Computed properties of SrMg2CO (P3m1)

SrMg2CO was modelled from SrZn2CO (P3m1; itself made from SrZn2P2 by substitution) by replacing Zn by Mg.

We optimised the atoms and lattice with plane-wave PBEsol in VASP, keeping the symmetry. For comparison we relaxed it with the machine-learned potential SevenNet-l3i5.

Computing times, on virtual CPUs of a shared server
Method | k-points | One run
PBEsol (VASP) | 13×13×6 | 86 s on 1 CPU
SevenNet-l3i5 | n/a | under 1 s on 1 CPU
One run is the wall time to compute the 5-atom cell from scratch, at fixed geometry with those k-points, plus any analysis of its bands, orbitals and charges, which differs between methods.

The formation energy's elemental references include diamond-cubic C.

Formation energy (eV/atom): PBEsol gives −0.752, SevenNet-l3i5 gives −0.743
Volume per atom (Å³): PBEsol gives 15.48, SevenNet-l3i5 gives 16.00
Bulk modulus (GPa): SevenNet-l3i5 gives 62

It has no band gap in PBEsol.

At 0 K, SevenNet-l3i5 finds no imaginary vibration in a supercell of 40 atoms.

data_SrMg2CO
_symmetry_space_group_name_H-M 'P3m1'
_symmetry_Int_Tables_number 156
_cell_length_a 3.735
_cell_length_b 3.735
_cell_length_c 6.409
_cell_angle_alpha 90
_cell_angle_beta 90
_cell_angle_gamma 120
loop_
_atom_site_label
_atom_site_fract_x
_atom_site_fract_y
_atom_site_fract_z
C1 0 0 0.2745
O1 0.3333 0.6667 0.7115
Mg1 0.3333 0.6667 0.3625
Mg2 0 0 0.622
Sr1 0.6667 0.3333 0.0295